Relaxed structures: Si2CGe

In Si2CGe, every Si atom was replaced by Sn or Pb. Each began in the structure of Si2CGe, and the atoms and the lattice relaxed within its symmetry.

Si2CGe (Fmm2), relaxed in BEEF-vdW (VASP):
{"group": "Fmm2", "cell": {"a": 3.531, "b": 8.892, "c": 8.53}, "sites": [["C", "4a", 0, 0, 0.1643], ["Ge", "4a", 0, 0, 0.794], ["Si", "8c", 0, 0.1681, 0.0208]]}

Sn2CGe (Fmm2), unstable to distortion according to a learned potential, relaxed in PBEsol (VASP):
{"group": "Fmm2", "cell": {"a": 3.147, "b": 13.144, "c": 9.493}, "sites": [["C", "4a", 0, 0, 0.8274], ["Ge", "4a", 0, 0, 0.2098], ["Sn", "8c", 0, 0.1292, 0.9814]]}

Sn2CGe (Fmm2), unstable to distortion according to a learned potential, relaxed in BEEF-vdW (VASP):
{"group": "Fmm2", "cell": {"a": 3.211, "b": 13.759, "c": 9.656}, "sites": [["C", "4a", 0, 0, 0.8275], ["Ge", "4a", 0, 0, 0.2114], ["Sn", "8c", 0, 0.1265, 0.9806]]}

Pb2CGe (Fmm2), unstable to distortion according to a learned potential, relaxed in PBEsol (VASP):
{"group": "Fmm2", "cell": {"a": 3.204, "b": 13.703, "c": 9.793}, "sites": [["C", "4a", 0, 0, 0.1773], ["Ge", "4a", 0, 0, 0.7861], ["Pb", "8c", 0, 0.1293, 0.0183]]}

Pb2CGe (Fmm2), unstable to distortion according to a learned potential, relaxed in BEEF-vdW (VASP):
{"group": "Fmm2", "cell": {"a": 3.275, "b": 14.285, "c": 10.03}, "sites": [["C", "4a", 0, 0, 0.8226], ["Ge", "4a", 0, 0, 0.2161], ["Pb", "8c", 0, 0.1274, 0.9806]]}
